Orthorhombic Cd2BeS2Se from first principles

This crystal was built from Cd2ZnS2Se (Imm2; itself made from CdS by substitution) by replacing Zn by Be.

The geometry is from PBE (VASP, 450 eV cutoff) under symmetry constraints. Single-point runs followed with GLLB-SC (GPAW). Values from the machine-learned potential PET-OMAD-S follow a separate relaxation.

Computing times, on virtual CPUs of a shared server
Method | k-points | One run
PBE (VASP) | 6×6×6 | not given
GLLB-SC (GPAW) | 6×6×6 | 4.3 min on 2 CPUs
PET-OMAD-S | n/a | under 1 s on 1 CPU
One run is the wall time to compute the 6-atom cell from scratch, at fixed geometry with those k-points, plus any analysis of its bands, orbitals and charges, which differs between methods.

The formation energy's elemental references include the S8 molecule.

Orthorhombic, Imm2 (No. 44), with a = 3.905 Å, b = 3.967 Å, c = 17.670 Å
S 2b (1/2, 0, 0.0811), 2b (1/2, 0, 0.3982)
Be 2a (0, 0, 0.3384)
Se 2b (0, 1/2, 0.2720)
Cd 2a (0, 0, 0.9892), 2a (0, 0, 0.6711)

Be has 2 S at 2.22 and 2 Se at 2.30 Å.

Band gap (eV): PBE gives 1.20, GLLB-SC gives 2.33
Formation energy (eV/atom): PBE gives −0.648, PET-OMAD-S gives −0.665
Volume per atom (Å³): PBE gives 22.81, PET-OMAD-S gives 21.79
Bulk modulus (GPa): PET-OMAD-S gives 65
Harmonic-mean electron mass (m_e): PBE gives 0.161
Harmonic-mean hole mass (m_e): PBE gives 0.34

In PBE the gap is direct; the valence edge is mainly Se p and S p; the conduction edge is mainly Cd s and S s.

At 0 K, PET-OMAD-S finds no imaginary vibration in a supercell of 24 atoms.